Magnetic moments of SrFePO5 (C2)

The starting structure is that of SrBPO5 (P3221), with B replaced by Fe.

VASP relaxed the atoms and the lattice in PBE+U, with PBE PAW potentials (O, P, Fe_pv, Sr_sv), a 520 eV cutoff, Gaussian smearing of 0.05 eV, U = 5.3 eV on Fe d and 4×4×3 k-points along the computed cell's own vectors. r2SCAN was run once at that geometry, with no U, from the same starting spins. The spins are collinear and spin–orbit coupling is left out, so no moment has an orbital part. An atom's moment is the part within a sphere round it, so the atoms' moments needn't add up to the cell's. In a test, such moments on V to Ni lay typically 0.2 to 0.4 μB from measured ordered moments. In a test, a search of spin orders like the one below ended with antiparallel spins for three in four known antiferromagnets, and with parallel ones for seven in eight ferromagnets.

Computing times, on virtual CPUs of a shared Intel Xeon server
Method | k-points | Work | Runs | Total CPU time
PBE+U (VASP) | 4×4×3 | 1 cell of 24 atoms, relaxed | 8 | 4.3 h
r2SCAN (VASP) | 4×4×3 | 1 cell of 24 atoms, fixed geometry | 1 | 1.8 h
A total includes any relaxation, mostly from another method's geometry, and further runs for band edges, spin states, other properties or references, whose cells and meshes can differ.

A machine-learned potential finds that the relaxed structure, once disturbed, distorts and gains about 30 meV per atom or more. The PBE+U formation energy is against the pure elements, each relaxed by the same method but with no U on Fe. It includes the fitted corrections of Wang et al. (2021) that the Materials Project uses: −0.687 eV for each O and −2.256 eV for each Fe. In a test on known compounds, such values lay typically 0.05 eV per atom from measured enthalpies, and over 0.18 in one case of ten. It doesn't show whether the crystal is stable against other compounds.

Net spin moment of the 24-atom cell: PBE+U gives 5.00 μB, r2SCAN gives 5.00 μB
Formation energy: PBE+U gives −2.642 eV/atom
Volume: PBE+U gives 14.06 Å³ per atom

In PBE+U the state given has antiparallel spins that don't cancel, and a gap at the computed k-points. Its spins started with sizes of 5 μB on Fe. The crystal was first relaxed from a start with parallel spins, and one other pattern of signs was then tried at that geometry. That lay 123 meV per atom of Fe below the first state, so it was relaxed in its turn and is the one given. The first had parallel spins, with a net moment of 15.00 μB for this cell. An order that wasn't tried may lie lower. The relaxation kept the symmetry of the atoms and their starting spins. Any distortions of under 0.02 Å were then averaged out. The crystal started in the space group P3221 and ended in C2. That change may belong to this one state at 0 K, and need not be seen in a sample.

The crystal is monoclinic, C2 (No. 5), with a = 12.547 Å, b = 7.272 Å, c = 7.398 Å, β = 90.3°. These and the sites are of the conventional cell, and the computed one has 24 atoms.

Element | Site | Position | Spin moment in PBE+U (μB) | Spin moment in r2SCAN (μB)
O | 2b | 0, 0.9027, 1/2 | 0.34 | 0.43
O | 4c | 0.2559, 0.1367, 0.3141 | 0.00 | 0.00
O | 4c | 0.0453, 0.0517, 0.1680 | 0.01 | 0.01
O | 4c | 0.3860, 0.2236, 0.0637 | −0.09 | −0.12
O | 4c | 0.3005, 0.4681, 0.2690 | 0.09 | 0.12
O | 4c | 0.0865, 0.3086, 0.5934 | 0.10 | 0.13
O | 4c | 0.0538, 0.5459, 0.3464 | 0.02 | 0.02
O | 4c | 0.1953, 0.3102, 0.0160 | 0.00 | 0.00
P | 4c | 0.2774, 0.2774, 0.1654 | 0.00 | 0.00
P | 2b | 0, 0.4414, 1/2 | 0.01 | 0.01
Fe | 4c | 0.0614, 0.0611, 0.6673 | 4.15 | 3.91
Fe | 2a | 0, 0.8858, 0 | −4.10 | −3.82
Sr | 4c | 0.3030, 0.2992, 0.6601 | 0.00 | 0.00
Sr | 2a | 0, 0.4052, 0 | 0.00 | 0.00